Relaxed structures: CsPbCl3

In CsPbCl3, a fraction x of the Cl atoms was replaced by Br. Every composition used one cell of 5 atoms with 3 of these sites, and the atoms and the lattice relaxed.

CsPbCl3 (Pm-3m), unstable to distortion according to a learned potential, relaxed in r2SCAN+D3(BJ) (VASP):
{"group": "Pm-3m", "cell": {"a": 5.644}, "sites": [["Cl", "3d", 0, 0, 0.5], ["Cs", "1b", 0.5, 0.5, 0.5], ["Pb", "1a", 0, 0, 0]]}

CsPbBrCl2 (P4/mmm), unstable to distortion according to a learned potential, relaxed in r2SCAN+D3(BJ) (VASP):
{"group": "P4/mmm", "cell": {"a": 5.642, "c": 5.923}, "sites": [["Br", "1b", 0, 0, 0.5], ["Cl", "2f", 0, 0.5, 0], ["Cs", "1d", 0.5, 0.5, 0.5], ["Pb", "1a", 0, 0, 0]]}

CsPbBr2Cl (P4/mmm), unstable to distortion according to a learned potential, relaxed in r2SCAN+D3(BJ) (VASP):
{"group": "P4/mmm", "cell": {"a": 5.921, "c": 5.628}, "sites": [["Br", "2f", 0, 0.5, 0], ["Cl", "1b", 0, 0, 0.5], ["Cs", "1d", 0.5, 0.5, 0.5], ["Pb", "1a", 0, 0, 0]]}
